Relaxed structures: Hf2ZrTiSe8

Sheets with different numbers of layers were taken from layered Hf2ZrTiSe8, stacked as in the bulk. Each sheet stands free in vacuum, and its atoms and in-plane lattice relaxed.

A sheet of Hf2ZrTiSe8 (P2/m), 1 layer, relaxed in HSE06+D3 (VASP):
12
Lattice="3.707 0 0 0 12.823 0 0 0 16.2415" pbc="T T F"
Se 0 10.65 6.53
Se 1.854 1.122 6.551
Se 0 4.357 6.6
Se 1.854 7.38 6.611
Zr 0 0 8.121
Hf 1.854 3.262 8.15
Ti 0 6.412 8.121
Hf 1.854 9.561 8.092
Se 1.854 5.443 9.631
Se 0 8.466 9.642
Se 0 2.173 9.712
Se 1.854 11.701 9.69

A sheet of Hf2ZrTiSe8 (P2/m), 1 layer, relaxed in rVV10 (our DFT code):
12
Lattice="3.7577 0 0 0 12.9936 0 0 0 16.2415" pbc="T T F"
Se 1.879 1.134 6.524
Se 0 10.796 6.499
Se 0 4.41 6.568
Se 1.879 7.483 6.58
Zr 0 0 8.121
Ti 0 6.497 8.121
Hf 1.879 9.687 8.09
Hf 1.879 3.307 8.152
Se 0 2.198 9.742
Se 1.879 5.511 9.661
Se 0 8.584 9.674
Se 1.879 11.86 9.717

A sheet of Hf2ZrTiSe8 (P2/m), 1 layer, relaxed in r2SCAN+D3(BJ) (our DFT code):
12
Lattice="3.7229 0 0 0 12.8775 0 0 0 16.2415" pbc="T T F"
Se 0 10.695 6.531
Se 1.861 1.126 6.552
Se 0 4.372 6.597
Se 1.861 7.416 6.61
Zr 0 0 8.121
Hf 1.861 3.276 8.148
Ti 0 6.439 8.121
Hf 1.861 9.601 8.094
Se 1.861 5.461 9.631
Se 0 8.506 9.645
Se 0 2.183 9.71
Se 1.861 11.752 9.69

A sheet of Hf2ZrTiSe8 (P2/m), 2 layers, relaxed in HSE06+D3 (VASP):
24
Lattice="3.7038 0 0 0 12.8113 0 0 0 22.4038" pbc="T T F"
Se 0 10.636 6.44
Se 1.852 1.126 6.457
Se 0 4.359 6.52
Se 1.852 7.369 6.535
Zr 0 -0.001 8.025
Hf 1.852 9.552 8.007
Hf 1.852 3.257 8.065
Ti 0 6.406 8.054
Se 0 2.164 9.621
Se 1.852 5.433 9.555
Se 0 8.466 9.563
Se 1.852 11.697 9.596
Se 1.852 0.99 12.848
Se 0 4.259 12.782
Se 1.852 7.538 12.808
Se 0 10.769 12.841
Hf 1.852 3.166 14.339
Ti 0 0.017 14.35
Zr 0 6.424 14.379
Hf 1.852 9.683 14.397
Se 0 2.064 15.884
Se 1.852 5.297 15.947
Se 1.852 11.865 15.869
Se 0 8.599 15.964

A sheet of Hf2ZrTiSe8 (P2/m), 2 layers, relaxed in rVV10 (our DFT code):
24
Lattice="3.7567 0 0 0 12.99 0 0 0 22.4038" pbc="T T F"
Se 1.878 1.141 6.494
Se 0 10.784 6.48
Se 0 4.423 6.565
Se 1.878 7.473 6.589
Zr 0 0.004 8.089
Hf 1.878 3.308 8.132
Ti 0 6.504 8.149
Hf 1.878 9.687 8.076
Se 0 2.187 9.721
Se 1.878 5.499 9.671
Se 0 8.597 9.677
Se 1.878 11.868 9.692
Se 1.878 1.014 12.732
Se 0 4.326 12.683
Se 1.878 7.635 12.712
Se 0 10.906 12.727
Ti 0 0.009 14.255
Hf 1.878 3.206 14.272
Zr 0 6.509 14.314
Hf 1.878 9.817 14.328
Se 0 2.09 15.839
Se 1.878 12.03 15.815
Se 1.878 5.372 15.91
Se 0 8.719 15.924

A sheet of Hf2ZrTiSe8 (P2/m), 2 layers, relaxed in r2SCAN+D3(BJ) (our DFT code):
24
Lattice="3.7189 0 0 0 12.864 0 0 0 22.4038" pbc="T T F"
Se 1.859 1.132 6.53
Se 0 10.676 6.517
Se 0 4.378 6.598
Se 1.859 7.402 6.62
Zr 0 0.002 8.097
Hf 1.859 3.274 8.138
Ti 0 6.438 8.146
Hf 1.859 9.593 8.086
Se 1.859 5.447 9.642
Se 0 8.51 9.649
Se 0 2.17 9.695
Se 1.859 11.749 9.669
Se 0 4.28 12.709
Se 1.859 7.565 12.735
Se 1.859 1.003 12.762
Se 0 10.804 12.755
Ti 0 0.012 14.258
Hf 1.859 3.176 14.266
Zr 0 6.447 14.307
Hf 1.859 9.721 14.318
Se 0 2.072 15.806
Se 1.859 11.912 15.783
Se 1.859 5.318 15.874
Se 0 8.638 15.886
